Relaxed structures: ZrO2

Films of ZrO2 with (100) faces were cut to different thicknesses. Each has the bulk's composition, and bare surfaces. The in-plane lattice was held at the bulk's, and all atoms relaxed.

The (100) surface of ZrO2 (Pca21), 5.3 Å film, relaxed in PBEsol:
12
Lattice="5.0501 0 0 0 5.0702 0 0 0 18.0683" pbc="T T F"
O 0 2.356 6.785
O 2.525 4.891 6.785
Zr 1.263 1.088 7.707
Zr 3.788 3.624 7.707
O 2.525 2.356 8.6
O 0 4.891 8.6
O 0 2.356 9.468
O 2.525 4.891 9.468
Zr 3.788 1.088 10.362
Zr 1.263 3.624 10.362
O 2.525 2.356 11.283
O 0 4.891 11.283

The (100) surface of ZrO2 (Pca21), 7.9 Å film, relaxed in PBEsol:
18
Lattice="5.0501 0 0 0 5.0702 0 0 0 20.6965" pbc="T T F"
O 5.046 2.356 6.767
O 2.522 4.892 6.768
Zr 1.258 1.089 7.702
Zr 3.784 3.624 7.703
O 2.52 2.357 8.624
O 5.047 4.891 8.626
O 5.047 2.356 9.396
O 2.523 4.89 9.397
Zr 3.788 1.085 10.349
Zr 1.262 3.62 10.347
O 2.527 2.355 11.299
O 0.003 4.891 11.3
O 0.003 2.356 12.071
O 2.53 4.892 12.072
Zr 1.266 1.089 12.994
Zr 3.792 3.625 12.994
O 2.529 2.357 13.929
O 0.004 4.892 13.929

The (100) surface of ZrO2 (Pca21), 7.9 Å film, relaxed in r2SCAN+rVV10:
18
Lattice="5.0625 0 0 0 5.0864 0 0 0 20.6965" pbc="T T F"
O 5.061 2.364 6.755
O 2.528 4.907 6.755
Zr 1.263 1.092 7.69
Zr 3.795 3.635 7.687
O 2.531 2.363 8.611
O 5.058 4.908 8.611
O 0 2.363 9.399
O 2.527 4.907 9.399
Zr 3.797 1.09 10.347
Zr 1.266 3.633 10.35
O 2.535 2.364 11.297
O 0 4.906 11.297
O 0.005 2.365 12.086
O 2.532 4.907 12.086
Zr 1.268 1.092 13.009
Zr 3.799 3.635 13.006
O 2.535 2.364 13.942
O 0.001 4.907 13.942

The (100) surface of ZrO2 (Pca21), 10.5 Å film, relaxed in PBEsol:
24
Lattice="5.0501 0 0 0 5.0702 0 0 0 23.3248" pbc="T T F"
O 0.003 2.355 6.769
O 2.529 4.889 6.771
Zr 1.265 1.087 7.708
Zr 3.791 3.622 7.71
O 2.529 2.353 8.64
O 0.004 4.89 8.642
O 0.001 2.357 9.379
O 2.529 4.889 9.382
Zr 3.785 1.095 10.346
Zr 1.258 3.629 10.349
O 2.515 2.353 11.329
O 5.042 4.893 11.331
O 5.042 2.358 11.994
O 2.515 4.888 11.996
Zr 1.258 1.094 12.976
Zr 3.785 3.63 12.978
O 2.529 2.354 13.943
O 0.001 4.892 13.946
O 0.004 2.355 14.683
O 2.529 4.888 14.685
Zr 3.791 1.087 15.615
Zr 1.265 3.623 15.617
O 2.529 2.354 16.554
O 0.003 4.89 16.556

The (100) surface of ZrO2 (Pca21), 10.5 Å film, relaxed in r2SCAN+rVV10:
24
Lattice="5.0625 0 0 0 5.0864 0 0 0 23.3248" pbc="T T F"
O 0.001 2.359 6.751
O 2.535 4.905 6.752
Zr 1.269 1.089 7.691
Zr 3.8 3.631 7.69
O 2.53 2.365 8.622
O 0.004 4.902 8.62
O 5.061 2.361 9.377
O 2.531 4.911 9.378
Zr 3.794 1.095 10.345
Zr 1.262 3.638 10.338
O 2.53 2.372 11.322
O 5.059 4.906 11.321
O 5.059 2.363 12.003
O 2.53 4.915 12.003
Zr 1.262 1.095 12.986
Zr 3.794 3.638 12.979
O 2.531 2.368 13.947
O 5.061 4.905 13.948
O 0.004 2.359 14.705
O 2.53 4.909 14.703
Zr 3.8 1.088 15.635
Zr 1.269 3.632 15.634
O 2.535 2.362 16.573
O 0.001 4.902 16.574

The (100) surface of ZrO2 (Pca21), 13.1 Å film, relaxed in PBEsol:
30
Lattice="5.0501 0 0 0 5.0702 0 0 0 25.953" pbc="T T F"
O 2.563 5.013 6.67
O 5.045 2.356 6.807
Zr 3.761 3.738 7.604
Zr 1.299 1.156 7.731
O 0.184 4.722 8.479
O 2.614 2.456 8.674
O 2.624 4.98 9.269
O 0.2 2.131 9.505
Zr 1.313 3.729 10.203
Zr 3.739 1.186 10.444
O 4.798 4.602 11.126
O 2.397 2.449 11.421
O 2.39 4.981 11.872
O 4.797 2.055 12.178
Zr 3.726 3.73 12.845
Zr 1.324 1.195 13.108
O 0.253 4.59 13.775
O 2.661 2.446 14.081
O 2.653 4.984 14.532
O 0.252 2.067 14.827
Zr 1.311 3.721 15.509
Zr 3.737 1.193 15.75
O 4.851 4.666 16.448
O 2.426 2.445 16.684
O 2.436 4.991 17.279
O 4.866 2.187 17.474
Zr 3.751 3.691 18.222
Zr 1.289 1.203 18.349
O 0.005 4.891 19.146
O 2.488 2.478 19.283

The (100) surface of ZrO2 (Pca21), 13.1 Å film, relaxed in r2SCAN+rVV10:
30
Lattice="5.0625 0 0 0 5.0864 0 0 0 25.953" pbc="T T F"
O 2.567 5.022 6.653
O 5.061 2.363 6.774
Zr 3.775 3.738 7.581
Zr 1.299 1.154 7.707
O 0.166 4.75 8.47
O 2.61 2.464 8.642
O 2.615 4.999 9.268
O 0.18 2.156 9.478
Zr 1.312 3.731 10.197
Zr 3.754 1.179 10.427
O 4.828 4.631 11.133
O 2.413 2.453 11.397
O 2.408 4.993 11.884
O 4.827 2.076 12.161
Zr 3.741 3.731 12.85
Zr 1.321 1.187 13.103
O 0.235 4.619 13.792
O 2.655 2.45 14.069
O 2.649 4.996 14.556
O 0.235 2.088 14.82
Zr 1.308 3.722 15.526
Zr 3.751 1.188 15.756
O 4.882 4.699 16.475
O 2.447 2.456 16.685
O 2.452 5.007 17.311
O 4.897 2.207 17.483
Zr 3.763 3.697 18.246
Zr 1.288 1.195 18.372
O 0.001 4.906 19.179
O 2.495 2.478 19.3
